Relaxed structures: Y2Pt3Cu

Films of Y2Pt3Cu with (10-10) faces were cut to different thicknesses. Each has the bulk's composition, and bare surfaces. Indices refer to the conventional cell of the ordered crystal (P63/mmc). The in-plane lattice was held at the bulk's, and all atoms relaxed.

The (10-10) surface of Y2Pt3Cu (P63/mmc), 4.7 Å film, relaxed in r2SCAN:
12
Lattice="5.4927 0 0 0 8.2929 0 0 0 16.1414" pbc="T T F"
Pt 2.746 2.073 6.262
Y 0 0.334 6.459
Y 0 3.812 6.459
Pt 1.323 6.22 7.637
Pt 4.169 6.22 7.637
Cu 2.746 0 8.071
Cu 2.746 4.146 8.071
Pt 1.323 2.073 8.505
Pt 4.169 2.073 8.505
Y 0 4.481 9.683
Y 0 7.958 9.683
Pt 2.746 6.22 9.879

The (10-10) surface of Y2Pt3Cu (P63/mmc), 4.7 Å film, relaxed in PBEsol:
12
Lattice="5.4395 0 0 0 8.2677 0 0 0 16.1414" pbc="T T F"
Pt 2.72 2.067 6.287
Y 0 0.352 6.481
Y 0 3.782 6.481
Pt 1.311 6.201 7.62
Pt 4.129 6.201 7.62
Cu 2.72 0 8.071
Cu 2.72 4.134 8.071
Pt 1.311 2.067 8.521
Pt 4.129 2.067 8.521
Y 0 4.486 9.66
Y 0 7.915 9.66
Pt 2.72 6.201 9.854

The (10-10) surface of Y2Pt3Cu (P63/mmc), 9.4 Å film, relaxed in r2SCAN:
24
Lattice="5.4927 0 0 0 8.2929 0 0 0 20.8535" pbc="T T F"
Y 0 0.371 6.429
Pt 2.746 2.073 6.418
Y 0 3.775 6.429
Pt 1.319 6.22 7.462
Pt 4.174 6.22 7.462
Cu 2.746 0.008 7.978
Cu 2.746 4.139 7.978
Pt 1.364 2.073 8.749
Pt 4.129 2.073 8.749
Y 0 4.615 9.64
Y 0 7.824 9.64
Pt 2.746 6.22 9.712
Pt 0 2.073 11.141
Y 2.746 0.469 11.213
Y 2.746 3.678 11.213
Pt 1.382 6.22 12.105
Pt 4.111 6.22 12.105
Cu 0 4.154 12.875
Cu 0 8.285 12.875
Pt 1.428 2.073 13.392
Pt 4.065 2.073 13.392
Y 2.746 4.518 14.425
Pt 0 6.22 14.435
Y 2.746 7.921 14.425

The (10-10) surface of Y2Pt3Cu (P63/mmc), 9.4 Å film, relaxed in PBEsol:
24
Lattice="5.4395 0 0 0 8.2677 0 0 0 20.8535" pbc="T T F"
Y 0 0.384 6.485
Pt 2.72 2.067 6.451
Y 0 3.75 6.485
Pt 1.307 6.201 7.479
Pt 4.133 6.201 7.479
Cu 2.72 0.006 8.001
Cu 2.72 4.128 8.001
Pt 1.349 2.067 8.769
Pt 4.09 2.067 8.769
Y 0 4.614 9.655
Pt 2.72 6.201 9.72
Y 0 7.787 9.655
Pt 0 2.067 11.133
Y 2.72 0.48 11.199
Y 2.72 3.653 11.199
Pt 1.37 6.201 12.085
Pt 4.069 6.201 12.085
Cu 0 4.14 12.852
Cu 0 8.262 12.852
Pt 1.413 2.067 13.375
Pt 4.026 2.067 13.375
Y 2.72 4.518 14.368
Pt 0 6.201 14.402
Y 2.72 7.884 14.368

The (10-10) surface of Y2Pt3Cu (P63/mmc), 14.1 Å film, relaxed in r2SCAN:
36
Lattice="5.4927 0 0 0 8.2929 0 0 0 25.5656" pbc="T T F"
Y 0 0.376 6.403
Pt 2.746 2.073 6.422
Y 0 3.771 6.403
Pt 1.319 6.22 7.425
Pt 4.174 6.22 7.425
Cu 2.746 0.005 7.966
Cu 2.746 4.142 7.966
Pt 1.364 2.073 8.76
Pt 4.128 2.073 8.76
Y 0 4.613 9.605
Y 0 7.826 9.605
Pt 2.746 6.22 9.681
Y 2.746 0.483 11.184
Pt 0 2.073 11.164
Y 2.746 3.664 11.184
Pt 1.377 6.22 12.048
Pt 4.115 6.22 12.048
Cu 0 0 12.783
Cu 0 4.146 12.783
Pt 1.377 2.073 13.518
Pt 4.115 2.073 13.518
Y 2.746 4.629 14.382
Pt 0 6.22 14.402
Y 2.746 7.81 14.382
Pt 2.746 2.073 15.884
Y 0 0.467 15.96
Y 0 3.679 15.96
Pt 1.364 6.22 16.806
Pt 4.128 6.22 16.806
Cu 2.746 4.151 17.599
Cu 2.746 8.288 17.599
Pt 1.319 2.073 18.141
Pt 4.174 2.073 18.141
Pt 2.746 6.22 19.143
Y 0 4.522 19.162
Y 0 7.917 19.162

The (10-10) surface of Y2Pt3Cu (P63/mmc), 14.1 Å film, relaxed in PBEsol:
36
Lattice="5.4395 0 0 0 8.2677 0 0 0 25.5656" pbc="T T F"
Y 0 0.388 6.488
Pt 2.72 2.067 6.479
Y 0 3.746 6.488
Pt 1.307 6.201 7.466
Pt 4.132 6.201 7.466
Cu 2.72 0.004 8.014
Cu 2.72 4.13 8.014
Pt 1.35 2.067 8.803
Pt 4.09 2.067 8.803
Y 0 4.614 9.646
Y 0 7.788 9.646
Pt 2.72 6.201 9.713
Y 2.72 0.492 11.198
Pt 0 2.067 11.177
Y 2.72 3.642 11.198
Pt 1.367 6.201 12.053
Pt 4.073 6.201 12.053
Cu 0 0 12.783
Cu 0 4.134 12.783
Pt 1.367 2.067 13.512
Pt 4.073 2.067 13.512
Y 2.72 4.625 14.368
Pt 0 6.201 14.389
Y 2.72 7.776 14.368
Y 0 0.48 15.92
Pt 2.72 2.067 15.853
Y 0 3.654 15.92
Pt 1.35 6.201 16.762
Pt 4.09 6.201 16.762
Cu 2.72 4.137 17.552
Cu 2.72 8.264 17.552
Pt 1.307 2.067 18.099
Pt 4.132 2.067 18.099
Y 0 4.522 19.078
Pt 2.72 6.201 19.086
Y 0 7.88 19.078
